Relaxed structures: TaIr5

Biaxial strain was applied to TaIr5 in the (001) plane. Positive strain is tensile. The atoms and the rest of the lattice relaxed, so that the only stress is the imposed one.

TaIr5 (Cmmm), relaxed in r2SCAN+rVV10+SOC (our DFT code):
{"group": "Cmmm", "cell": {"a": 3.874, "b": 11.613, "c": 3.877}, "sites": [["Ir", "2c", 0, 0.5, 0.5], ["Ir", "4i", 0, 0.3376, 0], ["Ir", "4j", 0, 0.1686, 0.5], ["Ta", "2a", 0, 0, 0]]}

TaIr5 (Cmmm), relaxed in mBEEF (VASP):
{"group": "Cmmm", "cell": {"a": 3.835, "b": 11.491, "c": 3.834}, "sites": [["Ir", "2c", 0, 0.5, 0.5], ["Ir", "4i", 0, 0.337, 0], ["Ir", "4j", 0, 0.169, 0.5], ["Ta", "2a", 0, 0, 0]]}

TaIr5 (Cmmm), relaxed in HSE06 (our DFT code):
{"group": "Cmmm", "cell": {"a": 3.871, "b": 11.573, "c": 3.88}, "sites": [["Ir", "2c", 0, 0.5, 0.5], ["Ir", "4i", 0, 0.3383, 0], ["Ir", "4j", 0, 0.1687, 0.5], ["Ta", "2a", 0, 0, 0]]}

TaIr5 (Cmmm), -0.75% biaxial strain in the (001) plane, relaxed in r2SCAN (our DFT code):
{"group": "Cmmm", "cell": {"a": 3.854, "b": 11.558, "c": 3.915}, "sites": [["Ir", "2c", 0, 0.5, 0.5], ["Ir", "4i", 0, 0.3378, 0], ["Ir", "4j", 0, 0.1688, 0.5], ["Ta", "2a", 0, 0, 0]]}

TaIr5 (Cmmm), -0.75% biaxial strain in the (001) plane, relaxed in PBEsol (our DFT code):
{"group": "Cmmm", "cell": {"a": 3.841, "b": 11.511, "c": 3.897}, "sites": [["Ir", "2c", 0, 0.5, 0.5], ["Ir", "4i", 0, 0.3372, 0], ["Ir", "4j", 0, 0.1686, 0.5], ["Ta", "2a", 0, 0, 0]]}

TaIr5 (Cmmm), -0.75% biaxial strain in the (001) plane, relaxed in r2SCAN+rVV10+SOC (our DFT code):
{"group": "Cmmm", "cell": {"a": 3.845, "b": 11.523, "c": 3.901}, "sites": [["Ir", "2c", 0, 0.5, 0.5], ["Ir", "4i", 0, 0.3375, 0], ["Ir", "4j", 0, 0.1685, 0.5], ["Ta", "2a", 0, 0, 0]]}

TaIr5 (Cmmm), -0.75% biaxial strain in the (001) plane, relaxed in mBEEF (VASP):
{"group": "Cmmm", "cell": {"a": 3.806, "b": 11.404, "c": 3.857}, "sites": [["Ir", "2c", 0, 0.5, 0.5], ["Ir", "4i", 0, 0.3368, 0], ["Ir", "4j", 0, 0.1689, 0.5], ["Ta", "2a", 0, 0, 0]]}

TaIr5 (Cmmm), -0.75% biaxial strain in the (001) plane, relaxed in HSE06 (our DFT code):
{"group": "Cmmm", "cell": {"a": 3.843, "b": 11.484, "c": 3.903}, "sites": [["Ir", "2c", 0, 0.5, 0.5], ["Ir", "4i", 0, 0.3381, 0], ["Ir", "4j", 0, 0.1686, 0.5], ["Ta", "2a", 0, 0, 0]]}

TaIr5 (Cmmm), +0.75% biaxial strain in the (001) plane, relaxed in r2SCAN (our DFT code):
{"group": "Cmmm", "cell": {"a": 3.912, "b": 11.732, "c": 3.867}, "sites": [["Ir", "2c", 0, 0.5, 0.5], ["Ir", "4i", 0, 0.3382, 0], ["Ir", "4j", 0, 0.1689, 0.5], ["Ta", "2a", 0, 0, 0]]}

TaIr5 (Cmmm), +0.75% biaxial strain in the (001) plane, relaxed in PBEsol (our DFT code):
{"group": "Cmmm", "cell": {"a": 3.899, "b": 11.685, "c": 3.848}, "sites": [["Ir", "2c", 0, 0.5, 0.5], ["Ir", "4i", 0, 0.3375, 0], ["Ir", "4j", 0, 0.1688, 0.5], ["Ta", "2a", 0, 0, 0]]}

TaIr5 (Cmmm), +0.75% biaxial strain in the (001) plane, relaxed in r2SCAN+rVV10+SOC (our DFT code):
{"group": "Cmmm", "cell": {"a": 3.903, "b": 11.697, "c": 3.853}, "sites": [["Ir", "2c", 0, 0.5, 0.5], ["Ir", "4i", 0, 0.3378, 0], ["Ir", "4j", 0, 0.1687, 0.5], ["Ta", "2a", 0, 0, 0]]}

TaIr5 (Cmmm), +0.75% biaxial strain in the (001) plane, relaxed in mBEEF (VASP):
{"group": "Cmmm", "cell": {"a": 3.864, "b": 11.576, "c": 3.811}, "sites": [["Ir", "2c", 0, 0.5, 0.5], ["Ir", "4i", 0, 0.3371, 0], ["Ir", "4j", 0, 0.1691, 0.5], ["Ta", "2a", 0, 0, 0]]}

TaIr5 (Cmmm), +0.75% biaxial strain in the (001) plane, relaxed in HSE06 (our DFT code):
{"group": "Cmmm", "cell": {"a": 3.901, "b": 11.658, "c": 3.857}, "sites": [["Ir", "2c", 0, 0.5, 0.5], ["Ir", "4i", 0, 0.3385, 0], ["Ir", "4j", 0, 0.1688, 0.5], ["Ta", "2a", 0, 0, 0]]}

TaIr5 (Cmmm), +1.5% biaxial strain in the (001) plane, relaxed in r2SCAN (our DFT code):
{"group": "Cmmm", "cell": {"a": 3.941, "b": 11.82, "c": 3.843}, "sites": [["Ir", "2c", 0, 0.5, 0.5], ["Ir", "4i", 0, 0.3383, 0], ["Ir", "4j", 0, 0.1689, 0.5], ["Ta", "2a", 0, 0, 0]]}

TaIr5 (Cmmm), +1.5% biaxial strain in the (001) plane, relaxed in PBEsol (our DFT code):
{"group": "Cmmm", "cell": {"a": 3.928, "b": 11.772, "c": 3.824}, "sites": [["Ir", "2c", 0, 0.5, 0.5], ["Ir", "4i", 0, 0.3377, 0], ["Ir", "4j", 0, 0.1689, 0.5], ["Ta", "2a", 0, 0, 0]]}

TaIr5 (Cmmm), +1.5% biaxial strain in the (001) plane, relaxed in r2SCAN+rVV10+SOC (our DFT code):
{"group": "Cmmm", "cell": {"a": 3.932, "b": 11.784, "c": 3.829}, "sites": [["Ir", "2c", 0, 0.5, 0.5], ["Ir", "4i", 0, 0.338, 0], ["Ir", "4j", 0, 0.1688, 0.5], ["Ta", "2a", 0, 0, 0]]}

TaIr5 (Cmmm), +1.5% biaxial strain in the (001) plane, relaxed in mBEEF (VASP):
{"group": "Cmmm", "cell": {"a": 3.893, "b": 11.662, "c": 3.789}, "sites": [["Ir", "2c", 0, 0.5, 0.5], ["Ir", "4i", 0, 0.3373, 0], ["Ir", "4j", 0, 0.1692, 0.5], ["Ta", "2a", 0, 0, 0]]}

TaIr5 (Cmmm), +1.5% biaxial strain in the (001) plane, relaxed in HSE06 (our DFT code):
{"group": "Cmmm", "cell": {"a": 3.93, "b": 11.745, "c": 3.833}, "sites": [["Ir", "2c", 0, 0.5, 0.5], ["Ir", "4i", 0, 0.3387, 0], ["Ir", "4j", 0, 0.1689, 0.5], ["Ta", "2a", 0, 0, 0]]}

TaIr5 (Cmmm), +1.5% biaxial strain in the (001) plane, other dimensions held, relaxed in r2SCAN (our DFT code):
{"group": "Cmmm", "cell": {"a": 3.941, "b": 11.82, "c": 3.89}, "sites": [["Ir", "2c", 0, 0.5, 0.5], ["Ir", "4i", 0, 0.3386, 0], ["Ir", "4j", 0, 0.169, 0.5], ["Ta", "2a", 0, 0, 0]]}

TaIr5 (Cmmm), +1.5% biaxial strain in the (001) plane, other dimensions held, relaxed in PBEsol (our DFT code):
{"group": "Cmmm", "cell": {"a": 3.928, "b": 11.772, "c": 3.872}, "sites": [["Ir", "2c", 0, 0.5, 0.5], ["Ir", "4i", 0, 0.3378, 0], ["Ir", "4j", 0, 0.1689, 0.5], ["Ta", "2a", 0, 0, 0]]}

TaIr5 (Cmmm), +1.5% biaxial strain in the (001) plane, other dimensions held, relaxed in r2SCAN+rVV10+SOC (our DFT code):
{"group": "Cmmm", "cell": {"a": 3.932, "b": 11.784, "c": 3.877}, "sites": [["Ir", "2c", 0, 0.5, 0.5], ["Ir", "4i", 0, 0.3382, 0], ["Ir", "4j", 0, 0.1688, 0.5], ["Ta", "2a", 0, 0, 0]]}

TaIr5 (Cmmm), +1.5% biaxial strain in the (001) plane, other dimensions held, relaxed in mBEEF (VASP):
{"group": "Cmmm", "cell": {"a": 3.893, "b": 11.662, "c": 3.834}, "sites": [["Ir", "2c", 0, 0.5, 0.5], ["Ir", "4i", 0, 0.3375, 0], ["Ir", "4j", 0, 0.1692, 0.5], ["Ta", "2a", 0, 0, 0]]}

TaIr5 (Cmmm), +1.5% biaxial strain in the (001) plane, other dimensions held, relaxed in HSE06 (our DFT code):
{"group": "Cmmm", "cell": {"a": 3.93, "b": 11.745, "c": 3.881}, "sites": [["Ir", "2c", 0, 0.5, 0.5], ["Ir", "4i", 0, 0.3389, 0], ["Ir", "4j", 0, 0.1689, 0.5], ["Ta", "2a", 0, 0, 0]]}
